RbAg2PS4 (I-42m)

This crystal was derived from KAg2PS4 (I-42m) by replacing K by Rb.

How was it computed?
PBEsol: plane-wave DFT (VASP), gave the structure
HSE06@PBE: hybrid DFT (GPAW), at the PBEsol geometry
PET-OMat-S: machine-learned potential, relaxed for itself

Computing times, on virtual CPUs of a shared Intel Xeon server
Method | k-points | One run
PBEsol (VASP) | 5×5×5 | not given
r2SCAN+D3(BJ) (VASP) | 5×5×5 | not given
HSE06@PBE (GPAW) | 3×3×3 | 98 s on 2 CPUs
PET-OMat-S | n/a | under 1 s on 1 CPU
One run is the wall time to compute the 8-atom cell from scratch, at fixed geometry with those k-points, plus any analysis of its bands, orbitals and charges, which differs between methods.

The formation energy's elemental references include orthorhombic P and the S8 molecule.

Where are the atoms?
{"space_group": "I-42m (No. 121)", "abc_angstrom": [6.554, 6.554, 8.348], "angles": [90, 90, 90], "sites": [["P", "2a", 0, 0, 0], ["S", "8i", 0.3177, 0.3177, 0.3592], ["Rb", "2b", 0, 0, 0.5], ["Ag", "4d", 0, 0.5, 0.25]]}

Rb has 8 S at 3.17 to 3.44 Å; Ag has 4 S at 2.57 Å; P has 4 S at 2.06 Å.

What does the calculation predict?
Property | Method and value
Band gap (eV) | PBEsol gives 1.15, HSE06@PBE gives 2.33
Formation energy (eV/atom) | PBEsol gives −0.488, PET-OMat-S gives −0.484
Volume per atom (Å³) | PBEsol gives 22.41, PET-OMat-S gives 24.00
Mean static permittivity | PBEsol gives 9.6
Bulk modulus (GPa) | PBEsol gives 46
Harmonic-mean electron mass (m_e) | PBEsol gives 0.227

In PBEsol the gap is indirect; the valence edge is mainly S p and Ag d; the conduction edge is mainly Ag s and S s. r2SCAN+D3(BJ) in the program VASP disagrees on the formation energy, giving −0.647 eV/atom.

What is known of its stability?
At 0 K, PBEsol finds no imaginary vibration at the zone centre, though PET-OMat-S finds it unstable against strain.